Orthorhombic FeAs2O6 from first principles

The starting structure is that of PdP2O6 (Pmna), with Pd replaced by Fe, and P replaced by As.

Method
VASP relaxed the atoms and the lattice in PBE+U, with PBE PAW potentials (O, Fe_pv, As), a 520 eV cutoff, Gaussian smearing of 0.05 eV, U = 5.3 eV on Fe d and 2×5×5 k-points along the computed cell's own vectors. r2SCAN was run once at that geometry, with no U, from the same starting spins. The spins are collinear and spin–orbit coupling is left out, so no moment has an orbital part. An atom's moment is the part within a sphere round it, so the atoms' moments needn't add up to the cell's. In a test, such moments on V to Ni lay typically 0.2 to 0.4 μB from measured ordered moments. In a test, a search of spin orders like the one below ended with antiparallel spins for three in four known antiferromagnets, and with parallel ones for seven in eight ferromagnets.

Computing times, on virtual CPUs of a shared server
Method | k-points | Work | Runs | Total CPU time
PBE+U (VASP) | 2×5×5 | 1 cell of 18 atoms, relaxed | 5 | 76 min
r2SCAN (VASP) | 2×5×5 | 1 cell of 18 atoms, fixed geometry | 1 | 57 min
A total includes any relaxation, mostly from another method's geometry, and further runs for band edges, spin states, other properties or references, whose cells and meshes can differ.

The PBE+U formation energy is against the pure elements, each relaxed by the same method but with no U on Fe. It includes the fitted corrections of Wang et al. (2021) that the Materials Project uses: −0.687 eV for each O and −2.256 eV for each Fe. In a test on known compounds, such values lay typically 0.05 eV per atom from measured enthalpies, and over 0.18 in one case of ten. It doesn't show whether the crystal is stable against other compounds.

Structure
The crystal is orthorhombic (Pmna). Its 18-atom cell in JSON:
{"lattice_angstrom": [[13.3583, 0.0, 0.0], [0.0, 4.9991, 0.0], [0.0, 0.0, 4.7487]], "species": ["O", "O", "O", "O", "O", "O", "O", "O", "O", "O", "O", "O", "Fe", "Fe", "As", "As", "As", "As"], "fractional": [[0.25, 0.657, 0.75], [0.25, 0.343, 0.25], [0.75, 0.343, 0.25], [0.75, 0.657, 0.75], [0.1067, 0.2491, 0.8462], [0.3933, 0.7509, 0.3462], [0.8933, 0.2491, 0.8462], [0.6067, 0.7509, 0.3462], [0.6067, 0.2491, 0.6538], [0.8933, 0.7509, 0.1538], [0.1067, 0.7509, 0.1538], [0.3933, 0.2491, 0.6538], [0.5, 0.0, 0.5], [0.0, 0.0, 0.0], [0.3308, 0.5, 0.5], [0.1692, 0.5, 0.0], [0.6692, 0.5, 0.5], [0.8308, 0.5, 0.0]]}

Spin moments in μB, in the same order of atoms:
PBE+U: 0.01 0.01 0.01 0.01 0.02 0.02 0.02 0.02 0.02 0.02 0.02 0.02 3.75 3.75 0.02 0.02 0.02 0.02
r2SCAN: 0.02 0.02 0.02 0.02 0.04 0.04 0.04 0.04 0.04 0.04 0.04 0.04 3.66 3.66 0.02 0.02 0.02 0.02

Results
Net spin moment of the 18-atom cell: PBE+U gives 8.00 μB, r2SCAN gives 8.00 μB
Formation energy: PBE+U gives −1.586 eV/atom
Volume: PBE+U gives 17.62 Å³ per atom

In PBE+U the state given has parallel spins, and a gap at the computed k-points. Its spins started with sizes of 5 μB on Fe. The crystal was first relaxed from a start with parallel spins, and one other pattern of signs was then tried at that geometry. The first state is the one given. The other had antiparallel spins that cancel, and lay within 1 meV per atom of Fe of it, above or below. So small a difference leaves the true order open. The relaxation kept the symmetry of the atoms and their starting spins. Any distortions of under 0.02 Å were then averaged out.